Relaxed structures: Rh5Sn

One point defect at a time was put into Rh5Sn: Rh vacancy (site 1 of 3); Rh vacancy (site 3 of 3); Sn vacancy. The perfect cell has 36 atoms. Its lattice was held, and the atoms relaxed.

Rh5Sn (Cmmm), relaxed in r2SCAN+D3(BJ)-ATM:
{"group": "Cmmm", "cell": {"a": 3.864, "b": 11.619, "c": 3.883}, "sites": [["Rh", "2a", 0, 0, 0], ["Rh", "4i", 0, 0.3282, 0], ["Rh", "4j", 0, 0.1694, 0.5], ["Sn", "2c", 0, 0.5, 0.5]]}

A neutral Rh vacancy (site 1 of 3) in Rh5Sn (Cmmm), 36-atom cell, relaxed in r2SCAN:
{"group": "Cmmm", "cell": {"a": 11.619, "b": 11.648, "c": 7.784}, "sites": [["Rh", "2d", 0, 0, 0.5], ["Rh", "4g", 0.1692, 0.5, 0], ["Rh", "4h", 0.1738, 0.5, 0.5], ["Rh", "4i", 0, 0.3291, 0], ["Rh", "4j", 0, 0.3294, 0.5], ["Rh", "8n", 0, 0.1728, 0.2483], ["Rh", "8p", 0.1659, 0.1738, 0], ["Rh", "8q", 0.1665, 0.1715, 0.5], ["Rh", "16r", 0.1676, 0.3312, 0.2515], ["Sn", "4l", 0, 0.5, 0.2532], ["Sn", "8o", 0.1584, 0, 0.2391]]}

A neutral Rh vacancy (site 1 of 3) in Rh5Sn (Cmmm), 36-atom cell, relaxed in PBEsol:
{"group": "Cmmm", "cell": {"a": 11.563, "b": 11.615, "c": 7.728}, "sites": [["Rh", "2d", 0, 0, 0.5], ["Rh", "4g", 0.1689, 0.5, 0], ["Rh", "4h", 0.1741, 0.5, 0.5], ["Rh", "4i", 0, 0.329, 0], ["Rh", "4j", 0, 0.3295, 0.5], ["Rh", "8n", 0, 0.1736, 0.2488], ["Rh", "8p", 0.1661, 0.1741, 0], ["Rh", "8q", 0.1664, 0.1718, 0.5], ["Rh", "16r", 0.1677, 0.3306, 0.2514], ["Sn", "4l", 0, 0.5, 0.2533], ["Sn", "8o", 0.158, 0, 0.2385]]}

A neutral Rh vacancy (site 1 of 3) in Rh5Sn (Cmmm), 36-atom cell, relaxed in r2SCAN+D3(BJ)-ATM:
{"group": "Cmmm", "cell": {"a": 11.592, "b": 11.619, "c": 7.766}, "sites": [["Rh", "2d", 0, 0, 0.5], ["Rh", "4g", 0.1691, 0.5, 0], ["Rh", "4h", 0.1738, 0.5, 0.5], ["Rh", "4i", 0, 0.3292, 0], ["Rh", "4j", 0, 0.3295, 0.5], ["Rh", "8n", 0, 0.1727, 0.2482], ["Rh", "8p", 0.1659, 0.1737, 0], ["Rh", "8q", 0.1665, 0.1714, 0.5], ["Rh", "16r", 0.1676, 0.3313, 0.2515], ["Sn", "4l", 0, 0.5, 0.2533], ["Sn", "8o", 0.1583, 0, 0.2389]]}

A neutral Rh vacancy (site 3 of 3) in Rh5Sn (Cmmm), 36-atom cell, relaxed in r2SCAN:
{"group": "Amm2", "cell": {"a": 7.784, "b": 11.619, "c": 11.648}, "sites": [["Rh", "2a", 0, 0, 0.1636], ["Rh", "2b", 0.5, 0, 0.1642], ["Rh", "2b", 0.5, 0, 0.5039], ["Rh", "4c", 0.2454, 0, 0.6584], ["Rh", "4c", 0.25, 0, 0.3358], ["Rh", "4c", 0.2531, 0, 0.0059], ["Rh", "4d", 0, 0.1667, 0.6613], ["Rh", "4d", 0, 0.1678, 0.0035], ["Rh", "4e", 0.5, 0.1666, 0.0017], ["Rh", "4e", 0.5, 0.1668, 0.6632], ["Rh", "8f", 0.2485, 0.1661, 0.8324], ["Rh", "8f", 0.2491, 0.1667, 0.1623], ["Rh", "8f", 0.2505, 0.1666, 0.5062], ["Sn", "2a", 0, 0, 0.8325], ["Sn", "2b", 0.5, 0, 0.8286], ["Sn", "4d", 0, 0.1634, 0.3373], ["Sn", "4e", 0.5, 0.1675, 0.3329]]}

A neutral Rh vacancy (site 3 of 3) in Rh5Sn (Cmmm), 36-atom cell, relaxed in PBEsol:
{"group": "Amm2", "cell": {"a": 7.728, "b": 11.563, "c": 11.615}, "sites": [["Rh", "2a", 0, 0, 0.1629], ["Rh", "2b", 0.5, 0, 0.1632], ["Rh", "2b", 0.5, 0, 0.5049], ["Rh", "4c", 0.2453, 0, 0.6581], ["Rh", "4c", 0.2512, 0, 0.3353], ["Rh", "4c", 0.2525, 0, 0.0057], ["Rh", "4d", 0, 0.167, 0.661], ["Rh", "4d", 0, 0.1678, 0.0042], ["Rh", "4e", 0.5, 0.1665, 0.0026], ["Rh", "4e", 0.5, 0.1669, 0.6626], ["Rh", "8f", 0.2484, 0.1664, 0.8325], ["Rh", "8f", 0.2492, 0.1666, 0.162], ["Rh", "8f", 0.2506, 0.1667, 0.5065], ["Sn", "2a", 0, 0, 0.8324], ["Sn", "2b", 0.5, 0, 0.8287], ["Sn", "4d", 0, 0.1627, 0.3378], ["Sn", "4e", 0.5, 0.1676, 0.3331]]}

A neutral Rh vacancy (site 3 of 3) in Rh5Sn (Cmmm), 36-atom cell, relaxed in r2SCAN+D3(BJ)-ATM:
{"group": "Amm2", "cell": {"a": 7.766, "b": 11.592, "c": 11.619}, "sites": [["Rh", "2a", 0, 0, 0.1637], ["Rh", "2b", 0.5, 0, 0.1643], ["Rh", "2b", 0.5, 0, 0.5038], ["Rh", "4c", 0.2451, 0, 0.6583], ["Rh", "4c", 0.2498, 0, 0.3359], ["Rh", "4c", 0.2531, 0, 0.0058], ["Rh", "4d", 0, 0.1666, 0.6612], ["Rh", "4d", 0, 0.1677, 0.0034], ["Rh", "4e", 0.5, 0.1666, 0.0017], ["Rh", "4e", 0.5, 0.1668, 0.6632], ["Rh", "8f", 0.2485, 0.1661, 0.8324], ["Rh", "8f", 0.2491, 0.1667, 0.1624], ["Rh", "8f", 0.2503, 0.1666, 0.5061], ["Sn", "2a", 0, 0, 0.8325], ["Sn", "2b", 0.5, 0, 0.8286], ["Sn", "4d", 0, 0.1634, 0.3374], ["Sn", "4e", 0.5, 0.1675, 0.333]]}

A neutral Sn vacancy in Rh5Sn (Cmmm), 36-atom cell, relaxed in r2SCAN:
{"group": "Cmmm", "cell": {"a": 11.619, "b": 11.648, "c": 7.784}, "sites": [["Rh", "4i", 0, 0.331, 0], ["Rh", "4j", 0, 0.3283, 0.5], ["Rh", "4l", 0, 0.5, 0.254], ["Rh", "8n", 0, 0.1682, 0.2405], ["Rh", "8o", 0.1591, 0, 0.2386], ["Rh", "8p", 0.1654, 0.1696, 0], ["Rh", "8q", 0.1647, 0.1691, 0.5], ["Rh", "16r", 0.1672, 0.3283, 0.2512], ["Sn", "2d", 0, 0, 0.5], ["Sn", "4g", 0.1673, 0.5, 0], ["Sn", "4h", 0.1725, 0.5, 0.5]]}

A neutral Sn vacancy in Rh5Sn (Cmmm), 36-atom cell, relaxed in PBEsol:
{"group": "Cmmm", "cell": {"a": 11.563, "b": 11.615, "c": 7.728}, "sites": [["Rh", "4i", 0, 0.3301, 0], ["Rh", "4j", 0, 0.3276, 0.5], ["Rh", "4l", 0, 0.5, 0.254], ["Rh", "8n", 0, 0.1688, 0.2413], ["Rh", "8o", 0.1588, 0, 0.2382], ["Rh", "8p", 0.1653, 0.1701, 0], ["Rh", "8q", 0.1649, 0.17, 0.5], ["Rh", "16r", 0.1671, 0.3281, 0.2509], ["Sn", "2d", 0, 0, 0.5], ["Sn", "4g", 0.1672, 0.5, 0], ["Sn", "4h", 0.1727, 0.5, 0.5]]}

A neutral Sn vacancy in Rh5Sn (Cmmm), 36-atom cell, relaxed in r2SCAN+D3(BJ)-ATM:
{"group": "Cmmm", "cell": {"a": 11.592, "b": 11.619, "c": 7.766}, "sites": [["Rh", "4i", 0, 0.3311, 0], ["Rh", "4j", 0, 0.3284, 0.5], ["Rh", "4l", 0, 0.5, 0.2541], ["Rh", "8n", 0, 0.1681, 0.2404], ["Rh", "8o", 0.159, 0, 0.2384], ["Rh", "8p", 0.1654, 0.1694, 0], ["Rh", "8q", 0.1647, 0.1691, 0.5], ["Rh", "16r", 0.1672, 0.3285, 0.2512], ["Sn", "2d", 0, 0, 0.5], ["Sn", "4g", 0.1673, 0.5, 0], ["Sn", "4h", 0.1725, 0.5, 0.5]]}
